Relaxed structures: HfZr2TiO8

In HfZr2TiO8, one O atom in 32 (site 2 of 4) was replaced by N, F or S. All runs used one cell of 48 atoms, in which the atoms and the lattice relaxed.

HfZr2TiO8 (P2), relaxed in r2SCAN:
{"group": "P2", "cell": {"a": 5.578, "b": 5.587, "c": 5.899, "beta": 118.06}, "sites": [["Hf", "1b", 0, 0.2456, 0.5], ["O", "2e", 0.1949, 0.0014, 0.3906], ["O", "2e", 0.1994, 0.2399, 0.913], ["O", "2e", 0.2845, 0.7592, 0.0843], ["O", "2e", 0.2974, 0.4994, 0.5961], ["Ti", "1a", 0, 0.9994, 0], ["Zr", "1c", 0.5, 0.4988, 0], ["Zr", "1d", 0.5, 0.7563, 0.5]]}

N substituting for O (site 2 of 4) in HfZr2TiO8 (P2), 1 in 32, spin-polarized, relaxed in r2SCAN:
48
Lattice="-2.8176 5.6039 -5.2091 2.7859 5.5903 5.2116 8.3818 -0.0249 -5.1974" pbc="T T T"
Ti 5.566 5.575 -10.375
N 5.575 5.598 -8.307
O 2.792 5.581 -7.244
O 1.42 4.246 -5.654
O 7.053 4.194 -5.619
O 4.08 6.974 -5.638
O 7.007 9.834 -5.626
Zr 5.567 2.785 -5.2
Ti 2.767 5.588 -5.201
Ti 8.366 5.57 -5.185
Zr 5.567 8.372 -5.199
O 4.127 4.266 -4.77
O 1.391 6.934 -4.752
O 6.991 1.336 -4.742
O 6.996 6.908 -4.749
O 2.744 5.592 -3.172
O 8.368 5.586 -3.161
O 0.035 2.763 -3.119
O 5.542 2.812 -3.108
O -0.029 8.392 -3.1
O 5.575 8.372 -3.1
Hf 6.931 1.408 -2.575
Zr -1.354 4.183 -2.583
Zr 4.153 4.238 -2.598
Hf 6.965 6.949 -2.601
Hf 1.365 6.976 -2.609
Zr 4.172 9.807 -2.609
O 2.779 2.782 -2.093
O 8.38 2.769 -2.094
O 2.774 8.374 -2.109
O 8.344 8.386 -2.1
O -0.036 5.623 -2.033
O 5.568 5.593 -2.033
O 1.343 6.928 -0.453
O 6.931 6.921 -0.453
O 1.342 1.33 -0.441
O 4.226 4.233 -0.434
Zr 2.783 2.783 0.006
Ti 5.582 5.574 0.003
Zr 2.781 8.372 -0.002
O 6.951 4.231 0.44
O 1.352 4.253 0.445
O 4.233 6.914 0.45
O 1.344 9.816 0.444
O 5.6 5.584 2.035
Zr 1.4 4.241 2.599
Hf 4.195 6.932 2.601
O 2.798 5.588 3.142

N substituting for O (site 2 of 4) in HfZr2TiO8 (P2), 1 in 32, spin-polarized, relaxed in PBEsol:
48
Lattice="-2.8082 5.5863 -5.1925 2.7776 5.573 5.1946 8.3552 -0.0238 -5.1806" pbc="T T T"
Ti 5.55 5.559 -10.331
N 5.561 5.582 -8.292
O 2.795 5.55 -7.221
O 1.411 4.236 -5.637
O 7.031 4.179 -5.603
O 4.068 6.953 -5.621
O 6.982 9.804 -5.609
Zr 5.547 2.781 -5.182
Ti 2.76 5.572 -5.183
Ti 8.339 5.552 -5.168
Zr 5.551 8.346 -5.184
O 4.115 4.253 -4.752
O 6.967 1.335 -4.732
O 1.389 6.914 -4.738
O 6.974 6.888 -4.735
O 2.733 5.569 -3.162
O 8.342 5.569 -3.15
O 0.035 2.76 -3.108
O 5.525 2.803 -3.097
O 5.553 8.343 -3.092
O -0.024 8.373 -3.09
Hf 6.917 1.397 -2.571
Zr -1.357 4.176 -2.579
Zr 4.141 4.222 -2.588
Hf 6.942 6.929 -2.592
Hf 1.362 6.956 -2.6
Zr 4.159 9.775 -2.601
O 2.771 2.776 -2.084
O 8.362 2.755 -2.09
O 2.769 8.348 -2.101
O 8.307 8.373 -2.095
O -0.05 5.619 -2.026
O 5.547 5.577 -2.024
O 1.344 6.902 -0.451
O 6.915 6.899 -0.451
O 1.341 1.325 -0.436
O 4.213 4.22 -0.432
Zr 2.774 2.776 0.007
Ti 5.566 5.555 0.003
Zr 2.775 8.344 -0.001
O 1.347 4.238 0.444
O 6.928 4.216 0.438
O 4.222 6.894 0.449
O 1.338 9.778 0.439
O 5.588 5.569 2.028
Zr 1.398 4.228 2.592
Hf 4.181 6.913 2.594
O 2.789 5.572 3.134

F substituting for O (site 2 of 4) in HfZr2TiO8 (P2), 1 in 32, spin-polarized, relaxed in r2SCAN:
48
Lattice="-2.7985 5.6014 -5.2104 2.8056 5.6055 5.2109 8.3983 0.0051 -5.2062" pbc="T T T"
F 5.572 5.587 -8.066
O 2.794 5.603 -7.245
O 1.4 4.258 -5.659
O 4.141 6.99 -5.651
O 7.044 9.851 -5.696
O 7.077 4.2 -5.631
Zr 5.593 2.791 -5.2
Ti 2.776 5.602 -5.208
Zr 5.61 8.4 -5.207
O 4.183 4.241 -4.773
O 1.421 6.962 -4.757
O 7.109 1.276 -4.65
O 7.025 6.947 -4.747
O 2.778 5.613 -3.177
O 8.41 5.623 -3.169
O 0.021 2.784 -3.102
O 5.587 2.808 -3.089
O -0.002 8.4 -3.119
O 5.626 8.415 -3.096
Zr 9.775 4.21 -2.636
Zr 4.188 4.276 -2.615
Hf 1.387 6.991 -2.615
Hf 7.011 6.985 -2.603
Zr 4.207 9.827 -2.612
Hf 6.91 1.443 -2.543
Zr -1.309 4.152 -2.545
O 2.811 2.805 -2.142
O 8.396 2.78 -2.121
O 5.614 5.62 -2.051
O 2.783 8.411 -2.114
O 8.422 8.397 -2.096
O -0.013 5.626 -2.04
O 1.372 1.359 -0.507
O 4.237 4.257 -0.466
O 7.002 6.949 -0.458
O 1.35 6.986 -0.461
Zr 2.812 2.81 -0.024
Ti 0.012 5.62 0.006
Ti 5.618 5.593 -0.018
Zr 2.797 8.41 -0.014
O 6.977 4.248 0.44
O 1.377 4.26 0.43
O 4.233 6.986 0.436
O 1.302 9.931 0.543
O 5.611 5.605 2.018
Hf 4.261 6.985 2.566
O 2.818 5.607 3.132
Ti 2.809 5.608 5.042

F substituting for O (site 2 of 4) in HfZr2TiO8 (P2), 1 in 32, spin-polarized, relaxed in PBEsol:
48
Lattice="-2.7904 5.5846 -5.1888 2.7974 5.5886 5.1893 8.3734 0.005 -5.1842" pbc="T T T"
F 5.558 5.571 -8.062
O 2.79 5.581 -7.215
O 7.02 9.82 -5.667
O 1.402 4.247 -5.632
O 7.052 4.194 -5.607
O 4.127 6.963 -5.624
Zr 5.579 2.782 -5.179
Ti 2.77 5.583 -5.186
Zr 5.592 8.375 -5.186
O 4.166 4.231 -4.754
O 1.422 6.938 -4.742
O 7.006 6.926 -4.732
O 7.078 1.281 -4.639
O 2.77 5.597 -3.163
O 8.388 5.606 -3.154
O 0.02 2.774 -3.085
O 5.566 2.802 -3.074
O 0 8.377 -3.104
O 5.607 8.389 -3.084
Zr 9.747 4.198 -2.621
Zr 4.174 4.264 -2.602
Hf 1.383 6.971 -2.602
Hf 6.989 6.964 -2.593
Zr 4.195 9.797 -2.601
Hf 6.889 1.44 -2.537
Zr -1.306 4.14 -2.537
O 2.803 2.8 -2.13
O 8.372 2.77 -2.113
O 2.777 8.388 -2.103
O 8.395 8.375 -2.087
O -0.015 5.609 -2.032
O 5.596 5.603 -2.042
O 1.371 1.355 -0.497
O 4.227 4.248 -0.459
O 6.977 6.927 -0.452
O 1.348 6.961 -0.455
Zr 2.804 2.802 -0.021
Ti 0.011 5.599 0.006
Ti 5.599 5.579 -0.016
Zr 2.787 8.386 -0.012
O 1.371 4.246 0.427
O 6.952 4.235 0.436
O 4.223 6.962 0.433
O 1.305 9.892 0.536
O 5.598 5.589 2.012
Hf 4.249 6.963 2.561
O 2.81 5.587 3.12
Ti 2.801 5.589 5.026

S substituting for O (site 2 of 4) in HfZr2TiO8 (P2), 1 in 32, relaxed in r2SCAN:
48
Lattice="-2.8618 5.5539 -5.2343 2.8068 5.6234 5.3381 8.3237 -0.0898 -5.1901" pbc="T T T"
S 6.164 6.18 -8.242
O 2.721 5.508 -7.247
O 1.301 4.186 -5.681
O 6.936 4.091 -5.586
O 3.975 6.882 -5.622
O 6.955 9.676 -5.541
Zr 5.453 2.656 -5.2
Ti 2.679 5.492 -5.19
Ti 8.307 5.449 -5.115
Zr 5.454 8.286 -5.122
O 3.98 4.131 -4.77
O 6.836 1.148 -4.661
O 1.246 6.808 -4.699
O 6.849 6.757 -4.685
O 0.032 2.706 -3.178
O 2.822 5.673 -3.188
O 5.462 2.797 -3.113
O 8.44 5.653 -3.116
O -0.01 8.406 -3.034
O 5.557 8.352 -3.018
Zr 4.097 4.236 -2.574
Hf 1.324 6.916 -2.558
Hf 6.935 6.898 -2.551
Hf 6.813 1.474 -2.503
Zr -1.268 4.077 -2.517
Zr 9.706 4.158 -2.492
Zr 4.13 9.761 -2.518
O 2.741 2.785 -2.082
O 5.577 5.51 -1.973
O 2.748 8.302 -2.027
O 8.308 8.335 -1.97
O 8.054 3.068 -1.927
O 0.305 5.275 -1.891
O 1.352 1.307 -0.566
O 4.163 4.189 -0.403
O 6.855 6.863 -0.382
O 1.219 6.961 -0.394
Zr 2.728 2.728 0.061
Ti 5.521 5.513 0.07
Zr 2.7 8.329 0.074
Ti -0.054 11.133 0.059
O 4.154 6.842 0.507
O 1.275 4.15 0.562
O 6.869 4.168 0.574
O 1.221 9.746 0.606
O 5.613 5.598 2.121
Hf 4.232 6.94 2.687
O 2.779 5.622 3.281

S substituting for O (site 2 of 4) in HfZr2TiO8 (P2), 1 in 32, relaxed in PBEsol:
48
Lattice="-2.8524 5.5157 -5.2205 2.8096 5.6098 5.344 8.2684 -0.09 -5.1619" pbc="T T T"
S 6.17 6.195 -8.243
O 2.713 5.46 -7.213
O 1.275 4.159 -5.663
O 6.873 4.077 -5.557
O 3.961 6.827 -5.595
O 6.916 9.614 -5.505
Zr 5.41 2.635 -5.171
Ti 2.653 5.451 -5.165
Ti 8.246 5.415 -5.077
Zr 5.417 8.235 -5.084
O 3.938 4.08 -4.735
O 1.229 6.755 -4.672
O 6.789 1.121 -4.633
O 6.799 6.71 -4.644
O 0.037 2.718 -3.166
O 2.827 5.659 -3.169
O 5.45 2.79 -3.09
O 8.415 5.646 -3.085
O 5.539 8.325 -2.988
O 0.023 8.394 -3.016
Zr 4.081 4.214 -2.55
Hf 6.795 1.464 -2.481
Zr -1.273 4.076 -2.514
Zr 9.656 4.145 -2.456
Hf 1.324 6.884 -2.534
Hf 6.906 6.873 -2.514
Zr 4.115 9.718 -2.483
O 2.726 2.777 -2.061
O 2.747 8.262 -1.996
O 8.005 3.068 -1.894
O 0.311 5.243 -1.869
O 5.553 5.483 -1.94
O 8.265 8.315 -1.929
O 1.355 1.286 -0.57
O 4.136 4.167 -0.388
O 6.827 6.83 -0.354
O 1.209 6.932 -0.379
Zr 2.707 2.709 0.075
Ti 5.489 5.484 0.092
Zr 2.681 8.292 0.099
O 4.121 6.806 0.528
O 1.25 4.107 0.575
O 6.821 4.137 0.599
O 1.205 9.694 0.638
O 5.608 5.596 2.134
Hf 4.224 6.928 2.7
O 2.761 5.624 3.296
Ti 2.796 5.566 5.291
